C6H11NSe5 (P1)

This crystal was built from C6H11NO5 (P1) by replacing O by Se.

r2SCAN+D3(BJ): meta-GGA DFT (our DFT code), gave the structure
HSE06+D3(BJ): hybrid DFT (VASP), at the r2SCAN+D3(BJ) geometry

Computing times, on virtual CPUs of a shared AMD EPYC server
Method | k-points | One run
r2SCAN+D3(BJ) (our DFT code) | 4×4×3 | 2 min on 1 CPU
r2SCAN+rVV10 (VASP) | 4×4×3 | not given
TASK (GPAW) | 4×4×3 | not given
PBE0 (VASP) | 2×2×2 | not given
HSE06+D3(BJ) (VASP) | 2×2×2 | not given
One run is the wall time to compute the 23-atom cell from scratch, at fixed geometry with those k-points, plus any analysis of its bands, orbitals and charges, which differs between methods.

An atom moved by 2.3 Å as the cell relaxed, so its bonds may not be those that it was built with. The cell's proportions changed by 79% as it relaxed. The formation energy's elemental references include diamond-cubic C.

Triclinic, P1 (No. 1), with a = 6.349 Å, b = 6.789 Å, c = 7.423 Å, α = 102.2°, β = 95.4°, γ = 108.1°
H (0.209, 0.747, 0.687), (0.975, 0.733, 0.182), (0.288, 0.891, 0.020), (0.481, 0.844, 0.180), (0.335, 0.150, 0.344), (0.133, 0.118, 0.662), (0.992, 0.453, 0.935), (0.066, 0.522, 0.350), (1/3, 0.674, 0.416), (0.573, 0.962, 0.737), (0.825, 0.111, 0.460)
C (0.871, 0.716, 0.589), (0.120, 0.788, 0.575), (0.149, 0.806, 0.253), (0.306, 0.792, 0.114), (0.188, 0.034, 0.372), (0.217, 0.027, 0.577)
N (0.172, 0.681, 0.395)
Se (0.820, 0.803, 0.825), (0.657, 0.561, 0.384), (0.237, 0.495, 0.967), (0.540, 0.159, 0.697), (0.942, 0.142, 0.300)

Property | r2SCAN+D3(BJ) | HSE06+D3(BJ)
Band gap (eV) | 1.65 | 2.37
Formation energy (eV/atom) | 0.038 | n/a
Volume per atom (Å³) | 12.73 | n/a
Bulk modulus (GPa) | 12 | n/a

In r2SCAN+D3(BJ) the valence edge is mainly Se p; the conduction edge is mainly Se p and C p. PBE0 typically makes a semiconductor's gap 0.5 eV too wide. The hybrid PBE0 in the program VASP disagrees on the band gap, giving 3.09 eV. The machine-learned potential SevenNet-l3i5+D3(BJ) has no result, as it relaxes the crystal to another structure.

At 0 K, rVV10 in our DFT code finds no imaginary vibration at the zone centre. In r2SCAN+D3(BJ) it is unstable against its elements.